Relaxed structures: Cu5Al4

In Cu5Al4, a fraction x of the Cu atoms was replaced by Ag. Every composition used one cell of 9 atoms with 5 of these sites, and the atoms and the lattice relaxed.

Cu3Ag2Al4 (Imm2), relaxed in PBEsol (GPAW):
{"group": "Imm2", "cell": {"a": 3.848, "b": 8.247, "c": 8.099}, "sites": [["Ag", "4d", 0, 0.1701, 0.6677], ["Al", "2b", 0, 0.5, 0.3304], ["Al", "2b", 0, 0.5, 0.6794], ["Al", "4d", 0, 0.1788, 0.9997], ["Cu", "2b", 0, 0.5, 0.9916], ["Cu", "4d", 0, 0.1586, 0.3319]]}

Cu2Ag3Al4 (Fmm2), relaxed in PBEsol (GPAW):
{"group": "Fmm2", "cell": {"a": 3.9, "b": 11.634, "c": 11.83}, "sites": [["Ag", "4a", 0, 0, 0.6716], ["Ag", "8c", 0, 0.1628, 0.4973], ["Al", "8c", 0, 0.159, 0.8362], ["Al", "8c", 0, 0.1623, 0.1672], ["Cu", "4a", 0, 0, 0.3318], ["Cu", "4a", 0, 0, 0.9952]]}

CuAg4Al4 (I4/mmm), relaxed in PBEsol (GPAW):
{"group": "I4/mmm", "cell": {"a": 8.441, "c": 3.928}, "sites": [["Ag", "8h", 0.166, 0.166, 0.5], ["Al", "8i", 0, 0.3292, 0], ["Cu", "2a", 0, 0, 0]]}

Ag5Al4 (I4/mmm), relaxed in PBEsol (GPAW):
{"group": "I4/mmm", "cell": {"a": 8.544, "c": 3.981}, "sites": [["Ag", "2a", 0, 0, 0], ["Ag", "8h", 0.1695, 0.1695, 0.5], ["Al", "8i", 0, 0.3337, 0]]}
